Relaxed structures: Ga5AlN6

The amount of Fe in Ga5AlN6 was varied, by putting it in place of one Ga atom (site 1 of 3) in cells of 24 and 12 atoms. In each cell the atoms and the lattice relaxed.

Fe substituting for Ga (site 1 of 3) in Ga5AlN6 (R3), 10% Fe, spin-polarized, relaxed in r2SCAN (VASP):
24
Lattice="0 5.5044 0 0 -2.7522 4.7669 10.3246 0 -3.1779" pbc="T T T"
Ga 5.165 0.905 -1.586
N 5.778 2.752 -1.589
Fe 7.745 2.752 -1.589
N 8.373 0.882 -1.548
N 0.624 0 0
Ga 2.578 0 0
N 5.847 0 0
Al 7.749 0 0
Ga 0.005 3.661 0.001
N 3.205 3.652 0.044
Ga 5.165 3.678 0.009
N 8.373 3.723 0.01
N 8.373 0.899 1.538
Ga 0.005 0.923 1.596
Ga 5.165 0.921 1.577
N 3.205 0.964 1.582
N 0.686 2.752 1.589
Al 2.588 2.752 1.589
N 5.81 2.752 1.589
Ga 7.759 2.752 1.589
N 3.205 -1.864 3.141
N 0.653 0 3.178
Ga 2.604 0 3.178
Ga 0.005 3.673 3.169

Fe substituting for Ga (site 1 of 3) in Ga5AlN6 (R3), 10% Fe, spin-polarized, relaxed in PBEsol (Quantum ESPRESSO):
24
Lattice="0 5.4961 0 0 -2.7481 4.7598 10.317 0 -3.1732" pbc="T T T"
Ga 5.163 0.906 -1.583
N 8.366 0.891 -1.551
N 5.786 2.748 -1.587
Fe 7.738 2.748 -1.587
N 0.625 0 0
Ga 2.577 0 0
N 5.838 0 0
Al 7.743 0 0
N 3.206 3.649 0.037
Ga 0.003 3.656 0.003
Ga 5.163 3.672 0.007
N 8.366 3.707 0.004
N 8.366 0.898 1.547
Ga 0.003 0.923 1.592
Ga 5.163 0.918 1.576
N 3.206 0.956 1.581
N 0.684 2.748 1.587
Al 2.588 2.748 1.587
N 5.803 2.748 1.587
Ga 7.749 2.748 1.587
N 3.206 -1.856 3.142
N 0.649 0 3.173
Ga 2.598 0 3.173
Ga 0.003 3.665 3.164

Fe substituting for Ga (site 1 of 3) in Ga5AlN6 (R3), 20% Fe, spin-polarized, relaxed in r2SCAN (VASP):
12
Lattice="0 5.5129 0 0 2.7565 -4.7743 -5.1605 -2.7565 1.5914" pbc="T T T"
Ga -5.156 3.664 -3.182
N -4.543 5.513 -3.183
Fe -2.574 5.513 -3.183
N -1.954 3.639 -3.14
Ga -5.156 0.925 -1.582
N -1.954 0.974 -1.581
N -4.479 2.756 -1.591
Al -2.576 2.756 -1.591
N -1.954 3.657 -0.053
N -4.511 0 0
Ga -2.562 0 0
Ga -5.156 3.68 -0.01

Fe substituting for Ga (site 1 of 3) in Ga5AlN6 (R3), 20% Fe, spin-polarized, relaxed in PBEsol (Quantum ESPRESSO):
12
Lattice="0 5.5007 0 0 2.7503 -4.7637 -5.1571 -2.7503 1.5879" pbc="T T T"
Ga -5.154 3.658 -3.172
N -4.529 5.501 -3.176
Fe -2.574 5.501 -3.176
N -1.951 3.641 -3.14
Ga -5.154 0.925 -1.582
N -1.951 0.961 -1.583
N -4.477 2.75 -1.588
Al -2.573 2.75 -1.588
N -4.512 0 0
Ga -2.566 0 0
N -1.951 3.649 -0.04
Ga -5.154 3.669 -0.01
